Relaxed structures: Si4C

Films of Si4C with (100) faces were cut to different thicknesses. Each has the bulk's composition, and bare surfaces. The in-plane lattice was held at the bulk's, and all atoms relaxed.

Si4C (I-4m2), relaxed in PBEsol (VASP):
{"group": "I-4m2", "cell": {"a": 3.506, "c": 25.431}, "sites": [["C", "4f", 0, 0.5, 0.1536], ["Si", "2b", 0, 0, 0.5], ["Si", "2d", 0, 0.5, 0.75], ["Si", "4e", 0, 0, 0.1151], ["Si", "4e", 0, 0, 0.3074], ["Si", "4f", 0, 0.5, 0.557]]}

The (100) surface of Si4C (I-4m2), 3.5 Å film, relaxed in PBEsol (VASP):
20
Lattice="3.5059 0 0 0 25.4307 0 0 0 14.753" pbc="T T F"
Si 0 13.823 4.808
Si 1.753 14.557 6.259
Si 0 25.247 6.347
Si 0 12.684 6.793
Si 1.753 6.45 6.911
C 1.753 16.228 7.006
Si 0 23.024 7.073
Si 0 16.986 7.159
C 1.753 22.239 7.209
Si 1.753 20.421 7.343
Si 0 7.705 7.41
C 0 9.524 7.544
Si 1.753 4.271 7.594
C 0 3.512 7.747
Si 1.753 10.309 7.68
Si 0 19.165 7.842
Si 1.753 25.399 7.96
Si 1.753 12.532 8.406
Si 0 1.841 8.494
Si 1.753 1.108 9.945

The (100) surface of Si4C (I-4m2), 5.3 Å film, relaxed in PBEsol (VASP):
30
Lattice="3.5059 0 0 0 25.4307 0 0 0 16.506" pbc="T T F"
Si 0 14.14 5.969
Si 0 18.7 6.025
Si 0 23.724 6.364
C 0 4.207 6.644
C 0 9.267 6.637
Si 1.753 4.851 6.776
Si 1.753 9.901 6.777
Si 1.753 15.377 6.904
Si 1.753 19.887 6.97
Si 1.753 25.056 7.017
Si 1.753 1.616 8.253
Si 0 3.23 8.253
Si 1.753 6.697 8.253
Si 0 8.312 8.253
Si 1.753 11.741 8.253
Si 0 13.43 8.253
C 1.753 16.661 8.253
Si 0 17.77 8.253
C 1.753 21.29 8.253
Si 0 22.278 8.253
Si 1.753 19.887 9.536
Si 1.753 25.056 9.489
Si 1.753 15.377 9.602
Si 1.753 4.851 9.73
Si 1.753 9.901 9.729
C 0 4.207 9.862
C 0 9.267 9.869
Si 0 23.724 10.142
Si 0 14.14 10.537
Si 0 18.7 10.481

The (100) surface of Si4C (I-4m2), 5.3 Å film, relaxed in LDA (CP2K):
30
Lattice="3.4752 0 0 0 25.2266 0 0 0 16.506" pbc="T T F"
Si 0 13.999 5.995
Si 0 18.53 6.074
Si 0 23.544 6.413
C 0 4.207 6.691
Si 1.738 4.86 6.737
C 0 9.232 6.68
Si 1.738 9.867 6.731
Si 1.738 15.227 6.89
Si 1.738 19.721 6.97
Si 1.738 24.883 7.017
Si 1.738 1.613 8.253
Si 0 3.199 8.253
Si 1.738 6.642 8.253
Si 0 8.235 8.253
Si 1.738 11.63 8.253
Si 0 13.27 8.253
C 1.738 16.472 8.253
Si 0 17.557 8.253
C 1.738 21.098 8.253
Si 0 22.079 8.253
Si 1.738 19.721 9.536
Si 1.738 24.883 9.489
Si 1.738 15.227 9.616
C 0 4.207 9.815
Si 1.738 4.86 9.769
C 0 9.232 9.826
Si 1.738 9.867 9.775
Si 0 23.544 10.093
Si 0 18.53 10.432
Si 0 13.999 10.511

The (100) surface of Si4C (I-4m2), 7.0 Å film, relaxed in PBEsol (VASP):
40
Lattice="3.5059 0 0 0 25.4307 0 0 0 18.259" pbc="T T F"
C 0 3.886 6.038
Si 1.753 4.602 5.955
C 0 9.474 6.194
Si 1.753 10.188 6.266
Si 0 14.806 6.348
Si 0 23.168 6.611
Si 0 18.862 7.09
Si 1.753 24.542 7.089
Si 1.753 6.509 7.214
Si 0 8.028 7.349
Si 0 2.789 7.519
Si 1.753 15.559 7.675
Si 1.753 1.284 7.811
Si 1.753 11.744 7.948
Si 1.753 19.985 8.052
Si 0 13.274 8.186
Si 0 22.484 8.887
C 0 3.931 9.061
Si 1.753 4.976 9.097
C 0 8.788 9.127
C 1.753 21.504 9.132
C 1.753 16.646 9.198
Si 0 17.691 9.162
Si 1.753 9.768 9.372
Si 1.753 0.558 10.073
Si 0 7.27 10.207
Si 0 24.459 10.311
Si 0 13.999 10.448
Si 0 2.843 10.584
Si 1.753 15.504 10.74
Si 1.753 20.743 10.91
Si 0 19.224 11.045
Si 1.753 6.146 11.168
Si 0 11.826 11.17
Si 1.753 10.452 11.648
Si 1.753 2.091 11.911
Si 0 22.903 11.993
C 1.753 22.189 12.065
C 1.753 16.601 12.221
Si 0 17.317 12.304

The (100) surface of Si4C (I-4m2), 7.0 Å film, relaxed in LDA (CP2K):
40
Lattice="3.4752 0 0 0 25.2266 0 0 0 18.259" pbc="T T F"
Si 1.738 4.564 5.981
C 0 3.859 6.103
C 0 9.378 6.239
Si 1.738 10.09 6.269
Si 0 14.663 6.383
Si 0 23.004 6.634
Si 0 18.727 7.097
Si 1.738 24.371 7.056
Si 1.738 6.45 7.236
Si 0 7.94 7.379
Si 0 2.761 7.562
Si 1.738 15.467 7.651
Si 1.738 1.276 7.834
Si 1.738 11.627 7.941
Si 1.738 19.855 8.007
Si 0 13.133 8.192
Si 0 22.305 8.879
C 0 3.908 9.086
Si 1.738 4.948 9.113
C 0 8.714 9.139
Si 0 17.561 9.146
C 1.738 21.327 9.119
C 1.738 16.521 9.173
Si 1.738 9.692 9.38
Si 1.738 0.52 10.067
Si 0 7.242 10.252
Si 0 24.24 10.318
Si 0 13.889 10.425
Si 0 2.854 10.608
Si 1.738 15.375 10.697
Si 1.738 20.553 10.88
Si 0 19.063 11.023
Si 1.738 6.114 11.162
Si 0 11.758 11.203
Si 1.738 10.391 11.625
Si 1.738 2.049 11.876
C 1.738 21.992 12.02
Si 0 22.703 11.99
C 1.738 16.473 12.156
Si 0 17.177 12.278
